Relaxed structures: BeSiCO

The Be and Si atoms of BeSiCO were arranged in different patterns on the sites that they share. All patterns used one cell of 16 atoms with 8 of these sites, and the atoms and the lattice relaxed.

BeSiCO (I212121), relaxed in PBEsol (VASP):
{"group": "I2_12_12_1", "cell": {"a": 4.242, "b": 4.293, "c": 7.996}, "sites": [["Be", "4c", 0, 0.25, 0.8628], ["C", "4a", 0.248, 0, 0.75], ["O", "4b", 0.25, 0.475, 0.5], ["Si", "4c", 0, 0.25, 0.3662]]}

BeSiCO (Pmm2), relaxed in PBEsol (VASP):
{"group": "Pmm2", "cell": {"a": 2.999, "b": 3.021, "c": 3.944}, "sites": [["Be", "1a", 0, 0, 0.2648], ["C", "1c", 0.5, 0, 0.4954], ["O", "1b", 0, 0.5, 0.9956], ["Si", "1d", 0.5, 0.5, 0.7308]]}

BeSiCO (Pm), relaxed in PBEsol (VASP):
{"group": "Pm", "cell": {"a": 4.986, "b": 3.021, "c": 5.042, "beta": 105.35}, "sites": [["Be", "1a", 0.7374, 0, 0.4571], ["Be", "1b", 0.2358, 0.5, 0.4949], ["C", "1b", 0.377, 0.5, 0.8683], ["C", "1b", 0.8729, 0.5, 0.3893], ["O", "1a", 0.3629, 0, 0.3607], ["O", "1a", 0.8895, 0, 0.8975], ["Si", "1a", 0.2614, 0, 0.0079], ["Si", "1b", 0.7498, 0.5, 0.0375]]}
